Relaxed structures: Pt5S2Se8

Sheets with different numbers of layers were taken from layered Pt5S2Se8, stacked as in the bulk. Each sheet stands free in vacuum, and its atoms and in-plane lattice relaxed.

Pt5S2Se8 (C2/m), relaxed in optB88-vdW (CP2K):
{"group": "C2/m", "cell": {"a": 22.023, "b": 3.748, "c": 8.365, "beta": 111.92}, "sites": [["Pt", "2b", 0, 0.5, 0], ["Pt", "4i", 0.0975, 0, 0.3937], ["Pt", "4i", 0.201, 0.5, 0.7972], ["S", "4i", 0.0772, 0, 0.0877], ["Se", "4i", 0.0129, 0.5, 0.3163], ["Se", "4i", 0.1168, 0, 0.7133], ["Se", "4i", 0.1829, 0.5, 0.475], ["Se", "4i", 0.2143, 0.5, 0.1142]]}

A sheet of Pt5S2Se8 (C2/m), 1 layer, relaxed in PBE+D3(BJ) (VASP):
15
Lattice="15.991 0.0007 0 -0.4205 3.6424 0 0 0 15.6739" pbc="T T F"
Se 13.74 1.586 6.376
Se 10.327 3.038 6.446
Se 7.339 0.847 6.516
Se 3.933 2.3 6.586
S 1.069 0.123 6.71
Pt 12.473 3.286 7.728
Pt 9.488 1.095 7.801
Pt -0.21 1.821 7.837
Pt 3.098 0.358 7.945
Pt 6.082 2.548 7.873
S 14.502 3.52 8.964
Se 11.638 1.344 9.088
Se 5.244 0.605 9.228
Se 8.231 2.796 9.158
Se 1.83 2.057 9.298

A sheet of Pt5S2Se8 (C2/m), 1 layer, relaxed in optB88-vdW (CP2K):
15
Lattice="16.1231 0.0006 0 -0.424 3.6728 0 0 0 15.6739" pbc="T T F"
Se 13.859 1.6 6.341
Se 10.41 3.063 6.413
Se 7.397 0.854 6.49
Se 3.96 2.318 6.566
S 1.082 0.125 6.691
Pt 12.579 3.313 7.72
Pt 9.568 1.105 7.798
Pt -0.212 1.836 7.837
Pt 6.131 2.569 7.876
Pt 3.12 0.36 7.954
S 14.617 3.548 8.983
Se 11.739 1.355 9.108
Se 8.302 2.819 9.184
Se 5.289 0.611 9.261
Se 1.84 2.073 9.333

A sheet of Pt5S2Se8 (C2/m), 2 layers, relaxed in PBE+D3(BJ) (VASP):
30
Lattice="16.1056 0.0009 0 -0.4235 3.6682 0 0 0 20.4991" pbc="T T F"
Se 7.443 0.859 6.408
Se 13.819 1.595 6.38
Se 3.972 2.317 6.438
Se 10.431 3.063 6.443
S 1.052 0.121 6.644
Pt 6.143 2.568 7.734
Pt 12.569 3.31 7.744
Pt 3.139 0.362 7.811
Pt 9.56 1.104 7.768
Pt -0.209 1.834 7.796
S 14.634 3.548 8.927
Se 5.301 0.612 9.041
Se 11.708 1.352 9.062
Se 1.894 2.077 9.146
Se 8.259 2.812 9.061
Se 13.797 1.593 11.438
Se 4.057 2.327 11.353
Se 10.348 3.053 11.437
Se 1.073 0.124 11.458
S 7.423 0.857 11.572
Pt 3.235 0.374 12.689
Pt 6.16 2.57 12.703
Pt 12.497 3.301 12.731
Pt 9.488 1.095 12.756
Pt -0.192 1.836 12.765
S 5.322 0.614 13.855
Se 11.626 1.342 14.056
Se 1.98 2.087 14.061
Se 8.238 2.81 14.119
Se 14.614 3.546 14.091

A sheet of Pt5S2Se8 (C2/m), 2 layers, relaxed in optB88-vdW (CP2K):
30
Lattice="16.2146 0.0006 0 -0.4264 3.6936 0 0 0 20.4991" pbc="T T F"
Se 13.926 1.608 6.119
Se 7.487 0.864 6.173
Se 3.994 2.332 6.218
Se 10.497 3.083 6.185
S 1.074 0.124 6.41
Pt 9.63 1.112 7.547
Pt 6.185 2.585 7.533
Pt 12.659 3.333 7.507
Pt 3.158 0.365 7.619
Pt -0.206 1.848 7.578
S 14.727 3.572 8.733
Se 5.343 0.617 8.886
Se 11.8 1.362 8.87
Se 8.324 2.832 8.887
Se 1.896 2.09 8.991
Se 4.095 2.344 11.508
Se 1.075 0.124 11.613
Se 13.882 1.603 11.612
Se 10.406 3.073 11.629
S 7.479 0.864 11.766
Pt 3.26 0.376 12.88
Pt 6.197 2.587 12.921
Pt 9.547 1.102 12.992
Pt -0.193 1.849 12.967
Pt 12.576 3.323 12.952
S 5.344 0.617 14.089
Se 11.709 1.352 14.314
Se 1.998 2.102 14.281
Se 14.719 3.571 14.326
Se 8.28 2.827 14.38
